Relaxed structures: GeSi5N8

Biaxial strain was applied to GeSi5N8 in the (001) plane. Positive strain is tensile. Indices refer to the conventional cell of the ordered crystal (Pm). On the hexagonal axes of the simpler crystal in which Si and Ge aren't told apart, (001) is of the type {10-10}. The atoms and the rest of the lattice relaxed, so that the only stress is the imposed one.

GeSi5N8 (Pm), +0.75% biaxial strain in the (001) plane, relaxed in PBEsol (VASP):
{"group": "Pm", "cell": {"a": 7.683, "b": 2.961, "c": 7.697, "beta": 119.61}, "sites": [["Ge", "1a", 0.4051, 0, 0.232], ["N", "1a", 0.0308, 0, 0.3348], ["N", "1a", 0.2964, 0, 0.9589], ["N", "1a", 0.6686, 0, 0.6985], ["N", "1a", 0.6768, 0, 0.3363], ["N", "1b", 0.3218, 0.5, 0.3037], ["N", "1b", 0.3339, 0.5, 0.6672], ["N", "1b", 0.7043, 0.5, 0.0299], ["N", "1b", 0.9688, 0.5, 0.6705], ["Si", "1a", 0.772, 0, 0.1734], ["Si", "1a", 0.8274, 0, 0.5948], ["Si", "1b", 0.1715, 0.5, 0.4111], ["Si", "1b", 0.2291, 0.5, 0.8216], ["Si", "1b", 0.5936, 0.5, 0.7674]]}

GeSi5N8 (Pm), +2.25% biaxial strain in the (001) plane, relaxed in PBEsol (VASP):
{"group": "Pm", "cell": {"a": 7.647, "b": 3.005, "c": 7.661, "beta": 118.29}, "sites": [["Ge", "1a", 0.4066, 0, 0.2318], ["N", "1a", 0.0342, 0, 0.3358], ["N", "1a", 0.2892, 0, 0.958], ["N", "1a", 0.6658, 0, 0.6978], ["N", "1a", 0.6779, 0, 0.3351], ["N", "1b", 0.3264, 0.5, 0.306], ["N", "1b", 0.333, 0.5, 0.6685], ["N", "1b", 0.7088, 0.5, 0.0304], ["N", "1b", 0.9655, 0.5, 0.6679], ["Si", "1a", 0.7773, 0, 0.173], ["Si", "1a", 0.8257, 0, 0.5922], ["Si", "1b", 0.1734, 0.5, 0.4137], ["Si", "1b", 0.2237, 0.5, 0.8222], ["Si", "1b", 0.5926, 0.5, 0.7678]]}

GeSi5N8 (Pm), +2.25% biaxial strain in the (001) plane, other dimensions held, relaxed in PBEsol (VASP):
{"group": "Pm", "cell": {"a": 7.744, "b": 3.005, "c": 7.758, "beta": 119.15}, "sites": [["Ge", "1a", 0.4054, 0, 0.2301], ["N", "1a", 0.0335, 0, 0.3352], ["N", "1a", 0.2922, 0, 0.9567], ["N", "1a", 0.6677, 0, 0.6999], ["N", "1a", 0.6773, 0, 0.3362], ["N", "1b", 0.3241, 0.5, 0.3034], ["N", "1b", 0.3335, 0.5, 0.6674], ["N", "1b", 0.7066, 0.5, 0.0318], ["N", "1b", 0.9662, 0.5, 0.6691], ["Si", "1a", 0.7754, 0, 0.1751], ["Si", "1a", 0.8253, 0, 0.5942], ["Si", "1b", 0.1739, 0.5, 0.4116], ["Si", "1b", 0.2256, 0.5, 0.82], ["Si", "1b", 0.5934, 0.5, 0.7694]]}
